Magnetic moments of TbFe6Ge6 (Cmcm)

The starting structure is Materials Project mp-21565.

Method
VASP relaxed the atoms and the lattice in PBE, with PBE PAW potentials (Fe_pv, Ge_d, Tb_3), a 520 eV cutoff, Gaussian smearing of 0.1 eV and 4×4×5 k-points along the computed cell's own vectors. The spins are collinear and spin–orbit coupling is left out, so no moment has an orbital part. An atom's moment is the part within a sphere round it, so the atoms' moments needn't add up to the cell's. In a test, such moments on V to Ni lay typically 0.2 to 0.4 μB from measured ordered moments. In a test, a search of spin orders like the one below ended with antiparallel spins for three in four known antiferromagnets, and with parallel ones for seven in eight ferromagnets.

Computing times, on virtual CPUs of a shared Intel Xeon server
Method | k-points | Work | Runs | Total CPU time
PBE (VASP) | 4×4×5 | 1 cell of 26 atoms, relaxed | 4 | 12 h
A total includes any relaxation, mostly from another method's geometry, and further runs for band edges, spin states, other properties or references, whose cells and meshes can differ.

The 4f electrons of Tb are frozen in the core, as in Tb³⁺, so no computed moment includes theirs. By Hund's rules the free ion has 9 μB, from spin and orbit together, and a crystal's field can lower that. The PBE formation energy is against the pure elements, each relaxed by the same method, and has no fitted corrections. In a test on known compounds, such values lay typically 0.05 eV per atom from measured enthalpies, and over 0.18 in one case of ten. It doesn't show whether the crystal is stable against other compounds.

Structure
The crystal is orthorhombic (Cmcm). Its 26-atom cell in JSON:
{"lattice_angstrom": [[4.088, -8.8538, 0.0], [4.088, 8.8538, 0.0], [0.0, 0.0, 5.1161]], "species": ["Fe", "Fe", "Fe", "Fe", "Fe", "Fe", "Fe", "Fe", "Fe", "Fe", "Fe", "Fe", "Ge", "Ge", "Ge", "Ge", "Ge", "Ge", "Ge", "Ge", "Ge", "Ge", "Ge", "Ge", "Tb", "Tb"], "fractional": [[0.1253, 0.3752, 0.25], [0.8747, 0.6248, 0.75], [0.7507, 0.7507, 0.5], [0.2493, 0.2493, 0.0], [0.2493, 0.2493, 0.5], [0.7507, 0.7507, 0.0], [0.0, 0.5, 0.5], [0.0, 0.5, 0.0], [0.5, 0.0, 0.5], [0.5, 0.0, 0.0], [0.3752, 0.1253, 0.75], [0.6248, 0.8747, 0.25], [0.7775, 0.5291, 0.25], [0.2225, 0.4709, 0.75], [0.7043, 0.2957, 0.75], [0.2957, 0.7043, 0.25], [0.2117, 0.7883, 0.75], [0.7883, 0.2117, 0.25], [0.5403, 0.4597, 0.75], [0.4597, 0.5403, 0.25], [0.0421, 0.9579, 0.75], [0.9579, 0.0421, 0.25], [0.4709, 0.2225, 0.25], [0.5291, 0.7775, 0.75], [0.1274, 0.8726, 0.25], [0.8726, 0.1274, 0.75]]}

Spin moments in μB, without the 4f electrons of Tb, in the same order of atoms:
PBE: 2.04 2.04 2.01 2.01 2.01 2.01 2.03 2.03 2.03 2.03 2.04 2.04 −0.06 −0.06 −0.06 −0.06 −0.06 −0.06 −0.06 −0.06 −0.07 −0.07 −0.06 −0.06 −0.12 −0.12

Results
Property | Method and value
Net spin moment of the 26-atom cell, without the 4f electrons of Tb | PBE gives 22.98 μB
Formation energy | PBE gives −0.275 eV/atom
Volume | PBE gives 14.24 Å³ per atom

In PBE the state given has parallel spins, and no gap or one of under 0.1 eV. Its spins started with sizes of 3 μB on Fe. The crystal was first relaxed from a start with parallel spins, and two other patterns of signs were then tried at that geometry. The first state is the one given. The nearest other had antiparallel spins that don't cancel, with a net moment of 18.60 μB for this cell, and lay 33 meV per atom of Fe above it. An order that wasn't tried may lie lower. The relaxation kept the symmetry of the atoms and their starting spins. Any distortions of under 0.02 Å were then averaged out.

Experiment
The measured lattice constant c is 5.1257 Å at 250 K (Nayak et al., 2025; one of 2 reports), while PBE gives 5.116 Å. The measured lattice constant a is 8.1307 Å (Zaharko et al., 1998; one of 2 reports), while PBE gives 8.176 Å. The measured lattice constant b is 17.6975 Å at 250 K (Nayak et al., 2025; one of 2 reports), while PBE gives 17.708 Å.